EuSrTi2O6 (I-42m)

The starting structure is that of EuTiO3 (I4/mcm), with 1/2 of the Eu replaced by Sr in one ordered arrangement.

Method
Structure relaxed by PBEsol in the program VASP. Relaxed separately: the machine-learned potential MACE-MPA-0.

Computing times, on virtual CPUs of a shared server
Method | k-points | One run
PBEsol (VASP) | 8×8×8 | 6.9 min on 16 CPUs
MACE-MPA-0 | n/a | under 1 s on 1 CPU
One run is the wall time to compute the 10-atom cell from scratch, at fixed geometry with those k-points, plus any analysis of its bands, orbitals and charges, which differs between methods.

The density of states is a broadened average over interpolated bands, and can be 20% or more from the value at the Fermi level itself. The orbitals' densities at the program's own Fermi level add up to more than the PBEsol density of states. Two such values in three are over 10% too low, and some by half. PBEsol often misses the gap of magnetic compounds like this one. PBEsol: Without U the 4f levels lie too near the Fermi level. The spins were started parallel, and another order may lie lower.

Structure
The crystal is tetragonal (I-42m). Its primitive cell in extended XYZ format, in Å:
10
Lattice="3.9208 -2.7282 -2.7282 3.9208 2.7282 2.7282 -3.9208 -2.7282 2.7282" pbc="T T T"
O 0 -2.728 0
O 0 0 2.728
O 5.84 -1.14 1.14
O 1.919 -1.589 1.589
O 2.002 -1.14 -1.14
O 2.002 1.14 1.14
Ti 1.96 -2.728 0
Ti 1.96 0 2.728
Sr 0 0 0
Eu 3.921 0 0

Properties
Property | PBEsol | MACE-MPA-0
Formation energy (eV/atom) | −3.305 | −3.298
Spin moment per atom (μB) | 0.68 | n/a
Volume per atom (Å³) | 11.67 | 12.23
Density of states at E_F (states/eV per atom) | 0.58 | n/a

It has no band gap in PBEsol, and the states at the Fermi level are mainly Eu f.

Stability
At 0 K, MACE-MPA-0 finds it unstable, with imaginary vibration at the zone centre (down to 42i cm⁻¹).